Na2Ni2Si2O7 (Ama2)

The starting structure is that of Na2Zn2Si2O7 (Ama2), with Zn replaced by Ni.

VASP relaxed the atoms and the lattice in PBE+U, with PBE PAW potentials (O, Na_pv, Si, Ni_pv), a 520 eV cutoff, Gaussian smearing of 0.05 eV, U = 6.2 eV on Ni d and 2×5×5 k-points along the computed cell's own vectors. r2SCAN was run once at that geometry, with no U, from the same starting spins. The spins are collinear and spin–orbit coupling is left out, so no moment has an orbital part. An atom's moment is the part within a sphere round it, so the atoms' moments needn't add up to the cell's. In a test, such moments on V to Ni lay typically 0.2 to 0.4 μB from measured ordered moments. In a test, a search of spin orders like the one below ended with antiparallel spins for three in four known antiferromagnets, and with parallel ones for seven in eight ferromagnets.

Computing times, on virtual CPUs of a shared Intel Xeon server
Method | k-points | Work | Runs | Total CPU time
PBE+U (VASP) | 2×5×5 | 1 cell of 26 atoms, relaxed | 5 | 4 h
r2SCAN (VASP) | 2×5×5 | 1 cell of 26 atoms, fixed geometry | 1 | 87 min
A total includes any relaxation, mostly from another method's geometry, and further runs for band edges, spin states, other properties or references, whose cells and meshes can differ.

The PBE+U formation energy is against the pure elements, each relaxed by the same method but with no U on Ni. It includes the fitted corrections of Wang et al. (2021) that the Materials Project uses: −0.687 eV for each O and −2.541 eV for each Ni. In a test on known compounds, such values lay typically 0.05 eV per atom from measured enthalpies, and over 0.18 in one case of ten. It doesn't show whether the crystal is stable against other compounds.

Property | Method and value
Net spin moment of the 26-atom cell | PBE+U gives 8.00 μB, r2SCAN gives 8.00 μB
Formation energy | PBE+U gives −2.357 eV/atom
Volume | PBE+U gives 12.77 Å³ per atom

In PBE+U the state given has parallel spins, and a gap at the computed k-points. Its spins started with sizes of 3 μB on Ni. The crystal was first relaxed from a start with parallel spins, and two other patterns of signs were then tried at that geometry. The first state is the one given. The nearest other had antiparallel spins that cancel, and lay within 1 meV per atom of Ni of it, above or below. So small a difference leaves the true order open. The relaxation kept the symmetry of the atoms and their starting spins. Any distortions of under 0.02 Å were then averaged out.

The crystal is orthorhombic (Ama2). Its 26-atom cell in POSCAR format:
Na2Ni2Si2O7
1.0
13.647 0 0
0 4.7359 2.5679
0 -4.7359 2.5679
O Na Si Ni
14 4 4 4
Direct
0.3677 0.7225 0.6466
0.6323 0.6466 0.7225
0.1323 0.7225 0.6466
0.8677 0.6466 0.7225
0.4407 0.4641 0.9129
0.5593 0.9129 0.4641
0.0593 0.4641 0.9129
0.9407 0.9129 0.4641
0.3754 0.1228 0.3467
0.6246 0.3467 0.1228
0.1246 0.1228 0.3467
0.8754 0.3467 0.1228
0.75 0.8101 0.4355
0.25 0.4355 0.8101
0.25 0.0614 0.9885
0.75 0.9885 0.0614
0.5 0.9995 0.9995
0 0.9995 0.9995
0.3601 0.4316 0.6664
0.6399 0.6664 0.4316
0.1399 0.4316 0.6664
0.8601 0.6664 0.4316
0.4196 0.7703 0.3427
0.5804 0.3427 0.7703
0.0804 0.7703 0.3427
0.9196 0.3427 0.7703

Spin moments in μB, in the same order of atoms:
PBE+U: 0.02 0.02 0.02 0.02 0.05 0.05 0.05 0.05 0.03 0.03 0.03 0.03 0.01 0.01 0.00 0.00 0.00 0.00 0.01 0.01 0.01 0.01 1.81 1.81 1.81 1.81
r2SCAN: 0.04 0.04 0.04 0.04 0.10 0.10 0.10 0.10 0.06 0.06 0.06 0.06 0.01 0.01 0.00 0.00 0.00 0.00 0.01 0.01 0.01 0.01 1.70 1.70 1.70 1.70